Relaxed structures: HfWN2

Biaxial strain was applied to HfWN2 in the (0001) plane. Positive strain is tensile. Indices refer to the conventional cell of the ordered crystal (P-6m2). The atoms and the rest of the lattice relaxed, so that the only stress is the imposed one.

HfWN2 (P-6m2), relaxed in r2SCAN (VASP):
{"group": "P-6m2", "cell": {"a": 2.945, "c": 5.766}, "sites": [["Hf", "1a", 0, 0, 0], ["N", "2i", "2/3", "1/3", 0.2745], ["W", "1d", "1/3", "2/3", 0.5]]}

HfWN2 (P-6m2), relaxed in optB88-vdW (CP2K):
{"group": "P-6m2", "cell": {"a": 2.957, "c": 5.762}, "sites": [["Hf", "1a", 0, 0, 0], ["N", "2i", "2/3", "1/3", 0.2744], ["W", "1d", "1/3", "2/3", 0.5]]}

HfWN2 (P-6m2), +1.5% biaxial strain in the (0001) plane, relaxed in r2SCAN (VASP):
{"group": "P-6m2", "cell": {"a": 2.989, "c": 5.693}, "sites": [["Hf", "1a", 0, 0, 0], ["N", "2i", "2/3", "1/3", 0.2729], ["W", "1d", "1/3", "2/3", 0.5]]}

HfWN2 (P-6m2), +1.5% biaxial strain in the (0001) plane, relaxed in PBEsol (VASP):
{"group": "P-6m2", "cell": {"a": 2.986, "c": 5.576}, "sites": [["Hf", "1a", 0, 0, 0], ["N", "2i", "2/3", "1/3", 0.2685], ["W", "1d", "1/3", "2/3", 0.5]]}

HfWN2 (P-6m2), +1.5% biaxial strain in the (0001) plane, relaxed in optB88-vdW (CP2K):
{"group": "P-6m2", "cell": {"a": 3.001, "c": 5.683}, "sites": [["Hf", "1a", 0, 0, 0], ["N", "2i", "2/3", "1/3", 0.2722], ["W", "1d", "1/3", "2/3", 0.5]]}

HfWN2 (P-6m2), +3% biaxial strain in the (0001) plane, relaxed in r2SCAN (VASP):
{"group": "P-6m2", "cell": {"a": 3.033, "c": 5.605}, "sites": [["Hf", "1a", 0, 0, 0], ["N", "2i", "2/3", "1/3", 0.2698], ["W", "1d", "1/3", "2/3", 0.5]]}

HfWN2 (P-6m2), +3% biaxial strain in the (0001) plane, relaxed in PBEsol (VASP):
{"group": "P-6m2", "cell": {"a": 3.03, "c": 5.492}, "sites": [["Hf", "1a", 0, 0, 0], ["N", "2i", "2/3", "1/3", 0.2658], ["W", "1d", "1/3", "2/3", 0.5]]}

HfWN2 (P-6m2), +3% biaxial strain in the (0001) plane, relaxed in optB88-vdW (CP2K):
{"group": "P-6m2", "cell": {"a": 3.046, "c": 5.592}, "sites": [["Hf", "1a", 0, 0, 0], ["N", "2i", "2/3", "1/3", 0.2685], ["W", "1d", "1/3", "2/3", 0.5]]}

HfWN2 (P-6m2), +4.5% biaxial strain in the (0001) plane, relaxed in r2SCAN (VASP):
{"group": "P-6m2", "cell": {"a": 3.077, "c": 5.526}, "sites": [["Hf", "1a", 0, 0, 0], ["N", "2i", "2/3", "1/3", 0.2664], ["W", "1d", "1/3", "2/3", 0.5]]}

HfWN2 (P-6m2), +4.5% biaxial strain in the (0001) plane, relaxed in PBEsol (VASP):
{"group": "P-6m2", "cell": {"a": 3.074, "c": 5.42}, "sites": [["Hf", "1a", 0, 0, 0], ["N", "2i", "2/3", "1/3", 0.2636], ["W", "1d", "1/3", "2/3", 0.5]]}

HfWN2 (P-6m2), +4.5% biaxial strain in the (0001) plane, relaxed in optB88-vdW (CP2K):
{"group": "P-6m2", "cell": {"a": 3.09, "c": 5.515}, "sites": [["Hf", "1a", 0, 0, 0], ["N", "2i", "2/3", "1/3", 0.2651], ["W", "1d", "1/3", "2/3", 0.5]]}

HfWN2 (P-6m2), +4.5% biaxial strain in the (0001) plane, other dimensions held, relaxed in r2SCAN (VASP):
{"group": "P-6m2", "cell": {"a": 3.077, "c": 5.766}, "sites": [["Hf", "1a", 0, 0, 0], ["N", "2i", "2/3", "1/3", 0.2748], ["W", "1d", "1/3", "2/3", 0.5]]}

HfWN2 (P-6m2), +4.5% biaxial strain in the (0001) plane, other dimensions held, relaxed in PBEsol (VASP):
{"group": "P-6m2", "cell": {"a": 3.074, "c": 5.669}, "sites": [["Hf", "1a", 0, 0, 0], ["N", "2i", "2/3", "1/3", 0.2708], ["W", "1d", "1/3", "2/3", 0.5]]}

HfWN2 (P-6m2), +4.5% biaxial strain in the (0001) plane, other dimensions held, relaxed in optB88-vdW (CP2K):
{"group": "P-6m2", "cell": {"a": 3.09, "c": 5.762}, "sites": [["Hf", "1a", 0, 0, 0], ["N", "2i", "2/3", "1/3", 0.2741], ["W", "1d", "1/3", "2/3", 0.5]]}
